Trigonal BaIrNiCu from first principles

The starting structure is a calculated one from the Alexandria database (agm005212094).

How was it computed?
r2SCAN: meta-GGA DFT (our DFT code), gave the structure
HSE06: hybrid DFT (our DFT code), relaxed for itself

Computing times, on virtual CPUs of a shared AMD EPYC server
Method | k-points | One run
r2SCAN (our DFT code) | 10×10×10 | 85 s on 1 CPU
rMS-RPBEl (VASP) | 10×10×10 | not given
r2SCAN+rVV10 (our DFT code) | 10×10×10 | 55 s on 1 CPU
HSE06 (our DFT code) | 8×8×8 | 70 s on 4 CPUs
HSE12+SOC (our DFT code) | 8×8×8 | 2.6 min on 16 CPUs
PBEsol+DMFT (w2dynamics) | 10×10×10 | not given
One run is the wall time to compute the 4-atom cell from scratch, at fixed geometry with those k-points, plus any analysis of its bands, orbitals and charges, which differs between methods. DMFT's k-points and times are for primitive cells, which can have fewer atoms, and one run covers its bands and all the iterations of its loop.

The properties listed below are for a state with no moment on Ni. The plasma energy is the unscreened one, from the bands' slopes on the Fermi surface, which was sampled on a fine grid of its own, and not on the k-mesh. It is not the plasmon's energy, which is shifted by transitions between bands. Among metals that have been measured, Drude fits to optical data mostly come within 10% of such values for simple and noble metals. They are up to about 40% lower for transition metals and their compounds, and lower still for strongly correlated ones. The mean over directions is a root mean square, and can be far from the value in any one direction: here the values in the basal plane and along c differ by a factor of up to 2.3. Spin-orbit coupling can matter with Ir: in tests on metals with 5d elements, it lowered the plasma energy by 5% typically and 17% at most. The resistivity is only the part that phonons cause in a perfect, ordered crystal, by the Boltzmann equation with harmonic phonons and no thermal expansion. In tests, half of 74 compounds measured 1.1 to 2 times r2SCAN's value, or 1.2 to 2.1 times PBEsol's, in part from their defects. A quarter measured more, carbides often several times as much, and a few about a third less than was computed. Spin-orbit coupling is left out, and can matter with Ir: in tests with Ta, W, Re, Ir and Pt, leaving it out put the resistivity 4 to 36% low. The mean over directions is the inverse of the mean conductivity, and is near a polycrystal's value. HSE06 tends to make a metal's bands too wide and its moments too large, so a GGA is often nearer to measurement.

Where are the atoms?
Trigonal, R3m (No. 160, hexagonal axes), with a = 4.237 Å, c = 16.196 Å
Ni 3a (0, 0, 0.1829)
Cu 3a (0, 0, 0.8157)
Ba 3a (0, 0, 0.0007)
Ir 3a (0, 0, 0.5058)

What is known of its stability?
At 0 K, r2SCAN finds no imaginary vibration in a supercell of 256 atoms.

What does the calculation predict?
Method | Formation energy (eV/atom) | Volume per atom (Å³) | Resistivity from phonons at 300 K (mean over directions), in μΩ cm | Drude plasma energy (mean over directions), in eV
r2SCAN | −0.120 | 20.98 | 22.4 | 3.03
HSE06 | −0.062 | 20.90 | n/a | n/a

It has no band gap in r2SCAN, and the states at the Fermi level are mainly Ir d and Ni d. It has none in HSE06 or HSE12+SOC either. Dynamical mean-field theory (PBEsol+DMFT in w2dynamics; U = 8.5 eV and J = 0.93 eV on Ni d) describes the paramagnet at 600 K. Such results depend on U and J. The paramagnet is a Fermi liquid. It has a mass enhancement of 1.2 and no large unscreened d moment.